Computed properties of Zr2O2TeS (P21)

Zr2O2TeS was derived from HfOS (P213) by replacing Hf by Zr, then replacing 50% of the S by Te in an ordered pattern.

We optimised the atoms and lattice with plane-wave PBE in our DFT code, keeping the symmetry. We then ran the hybrid HSE06@PBE (GPAW) on the result. For comparison we relaxed it with the machine-learned potential MACE-MPA-0.

Computing times, on virtual CPUs of a shared Intel Xeon (Granite Rapids) server
Method | k-points | One run
PBE (our DFT code) | 4×4×4 | 93 s on 1 CPU
r2SCAN (our DFT code) | 4×4×4 | 66 s on 1 CPU
HSE06@PBE (GPAW) | 3×3×3 | not given
MACE-MPA-0 | n/a | under 1 s on 1 CPU
One run is the wall time to compute the 12-atom cell from scratch, at fixed geometry with those k-points, plus any analysis of its bands, orbitals and charges, which differs between methods.

The HSE06@PBE k-mesh misses a band edge, which was reached by a step of 0.08 eV along the PBE bands. Spin-orbit coupling is left out of the properties listed below, though the crystal holds Te. The formation energy's elemental references include the S8 molecule.

{"space_group": "P21 (No. 4)", "abc_angstrom": [5.916, 5.91, 5.958], "angles": [90, 91.48, 90], "sites": [["O", "2a", 0.408, 0.4007, 0.6614], ["O", "2a", 0.104, 0.6032, 0.1367], ["Te", "2a", 0.1009, 0.0997, 0.3583], ["S", "2a", 0.5809, 0.4123, 0.1662], ["Zr", "2a", 0.6577, 0.1582, 0.5866], ["Zr", "2a", 0.1853, 0.3258, 0.9243]]}

At 0 K, PBE finds no imaginary vibration at the zone centre. Its PBE energy of mixing from ZrOS and ZrOTe in the P213 structure is +31 meV/atom.

Method | Band gap (eV) | Formation energy (eV/atom) | Volume per atom (Å³) | Bulk modulus (GPa)
PBE | 1.61 | −2.201 | 17.35 | 113
HSE06@PBE | 2.66 | n/a | n/a | n/a
MACE-MPA-0 | n/a | −2.271 | 16.84 | 113

In PBE the gap is indirect; the conduction edge is mainly Zr d.